Computed properties of SbFe3O6 (R3)

SbFe3O6 was built from InFe3O6 (R3; itself made from Fe2O3 by substitution) by replacing In by Sb.

VASP relaxed the cell in PBEsol, with PBE PAW potentials (O, Fe, Sb), a 520 eV cutoff, Gaussian smearing of 0.1 eV. A copy was also relaxed with the machine-learned potential PET-OMat-S.

Computing times, on virtual CPUs of a shared server
Method | k-points | One run
PBEsol (VASP) | 7×7×7 | 3.5 min on 4 CPUs
PET-OMat-S | n/a | under 1 s on 1 CPU
One run is the wall time to compute the 10-atom cell from scratch, at fixed geometry with those k-points, plus any analysis of its bands, orbitals and charges, which differs between methods.

The density of states is a broadened average over interpolated bands, and can be 20% or more from the value at the Fermi level itself. PBEsol often misses the gap of magnetic compounds like this one. Bulk SbFe3O6 was computed with one antiparallel order, which can lower its symmetry. At its relaxed geometry under PBEsol, the parallel order ends about 195 meV per magnetic atom higher, and no other order was tried.

data_SbFe3O6
_symmetry_space_group_name_H-M 'R3'
_symmetry_Int_Tables_number 146
_cell_length_a 5.128
_cell_length_b 5.128
_cell_length_c 14.042
_cell_angle_alpha 90
_cell_angle_beta 90
_cell_angle_gamma 120
loop_
_atom_site_label
_atom_site_fract_x
_atom_site_fract_y
_atom_site_fract_z
O1 0.3068 0.0042 0.2486
O2 0.6616 0.0283 0.0837
Fe1 0 0 0.3542
Fe2 0 0 0.8559
Fe3 0 0 0.6452
Sb1 0 0 0.148

Property | Method and value
Formation energy (eV/atom) | PBEsol gives −1.266
Spin moment per atom (μB) | PBEsol gives 0.39
Volume per atom (Å³) | PBEsol gives 10.66, PET-OMat-S gives 11.49
Bulk modulus (GPa) | PET-OMat-S gives 146
Density of states at E_F (states/eV per atom) | PBEsol gives 0.74

It has no band gap in PBEsol, and the states at the Fermi level are mainly Fe d.

At 0 K, PET-OMat-S finds no imaginary vibration in a supercell of 80 atoms.